Relaxed structures: Al3BN2P2

In Al3BN2P2, every Al atom was replaced by Ga or In. Each began in the structure of Al3BN2P2, and the atoms and the lattice relaxed within its symmetry.

Al3BN2P2 (P-4m2), relaxed in LDA (VASP):
{"group": "P-4m2", "cell": {"a": 3.301, "c": 9.268}, "sites": [["Al", "1b", 0.5, 0.5, 0], ["Al", "2e", 0, 0, 0.2136], ["B", "1c", 0.5, 0.5, 0.5], ["N", "2g", 0, 0.5, 0.1051], ["P", "2g", 0, 0.5, 0.6169]]}

Al3BN2P2 (P-4m2), relaxed in LAK (VASP):
{"group": "P-4m2", "cell": {"a": 3.331, "c": 9.372}, "sites": [["Al", "1b", 0.5, 0.5, 0], ["Al", "2e", 0, 0, 0.2148], ["B", "1c", 0.5, 0.5, 0.5], ["N", "2g", 0, 0.5, 0.1058], ["P", "2g", 0, 0.5, 0.6179]]}

Al3BN2P2 (P-4m2), relaxed in rev-vdW-DF2 (CP2K):
{"group": "P-4m2", "cell": {"a": 3.335, "c": 9.393}, "sites": [["Al", "1b", 0.5, 0.5, 0], ["Al", "2e", 0, 0, 0.2154], ["B", "1c", 0.5, 0.5, 0.5], ["N", "2g", 0, 0.5, 0.106], ["P", "2g", 0, 0.5, 0.6174]]}

Ga3BN2P2 (P-4m2), relaxed in LAK (VASP):
{"group": "P-4m2", "cell": {"a": 3.384, "c": 9.664}, "sites": [["B", "1c", 0.5, 0.5, 0.5], ["Ga", "1b", 0.5, 0.5, 0], ["Ga", "2e", 0, 0, 0.2261], ["N", "2g", 0, 0.5, 0.1116], ["P", "2g", 0, 0.5, 0.6134]]}

Ga3BN2P2 (P-4m2), relaxed in HSE06 (our DFT code):
{"group": "P-4m2", "cell": {"a": 3.352, "c": 9.54}, "sites": [["B", "1c", 0.5, 0.5, 0.5], ["Ga", "1b", 0.5, 0.5, 0], ["Ga", "2e", 0, 0, 0.2234], ["N", "2g", 0, 0.5, 0.1104], ["P", "2g", 0, 0.5, 0.6142]]}

Ga3BN2P2 (P-4m2), relaxed in rev-vdW-DF2 (CP2K):
{"group": "P-4m2", "cell": {"a": 3.385, "c": 9.625}, "sites": [["B", "1c", 0.5, 0.5, 0.5], ["Ga", "1b", 0.5, 0.5, 0], ["Ga", "2e", 0, 0, 0.2241], ["N", "2g", 0, 0.5, 0.1108], ["P", "2g", 0, 0.5, 0.614]]}

In3BN2P2 (P-4m2), relaxed in LAK (VASP):
{"group": "P-4m2", "cell": {"a": 3.593, "c": 10.743}, "sites": [["B", "1c", 0.5, 0.5, 0.5], ["In", "1b", 0.5, 0.5, 0], ["In", "2e", 0, 0, 0.237], ["N", "2g", 0, 0.5, 0.1181], ["P", "2g", 0, 0.5, 0.5993]]}

In3BN2P2 (P-4m2), relaxed in HSE06 (our DFT code):
{"group": "P-4m2", "cell": {"a": 3.547, "c": 10.575}, "sites": [["B", "1c", 0.5, 0.5, 0.5], ["In", "1b", 0.5, 0.5, 0], ["In", "2e", 0, 0, 0.2353], ["N", "2g", 0, 0.5, 0.1171], ["P", "2g", 0, 0.5, 0.5998]]}

In3BN2P2 (P-4m2), relaxed in rev-vdW-DF2 (CP2K):
{"group": "P-4m2", "cell": {"a": 3.573, "c": 10.775}, "sites": [["B", "1c", 0.5, 0.5, 0.5], ["In", "1b", 0.5, 0.5, 0], ["In", "2e", 0, 0, 0.2364], ["N", "2g", 0, 0.5, 0.1181], ["P", "2g", 0, 0.5, 0.5983]]}

Ga3BN2P2 (P-4m2), held on the lattice of Al3BN2P2, relaxed in LAK (VASP):
{"group": "P-4m2", "cell": {"a": 3.33, "c": 9.375}, "sites": [["B", "1c", 0.5, 0.5, 0.5], ["Ga", "1b", 0.5, 0.5, 0], ["Ga", "2e", 0, 0, 0.2249], ["N", "2g", 0, 0.5, 0.111], ["P", "2g", 0, 0.5, 0.6134]]}

Ga3BN2P2 (P-4m2), held on the lattice of Al3BN2P2, relaxed in HSE06 (our DFT code):
{"group": "P-4m2", "cell": {"a": 3.318, "c": 9.314}, "sites": [["B", "1c", 0.5, 0.5, 0.5], ["Ga", "1b", 0.5, 0.5, 0], ["Ga", "2e", 0, 0, 0.2226], ["N", "2g", 0, 0.5, 0.11], ["P", "2g", 0, 0.5, 0.6142]]}

Ga3BN2P2 (P-4m2), held on the lattice of Al3BN2P2, relaxed in rev-vdW-DF2 (CP2K):
{"group": "P-4m2", "cell": {"a": 3.335, "c": 9.393}, "sites": [["B", "1c", 0.5, 0.5, 0.5], ["Ga", "1b", 0.5, 0.5, 0], ["Ga", "2e", 0, 0, 0.224], ["N", "2g", 0, 0.5, 0.1107], ["P", "2g", 0, 0.5, 0.6137]]}
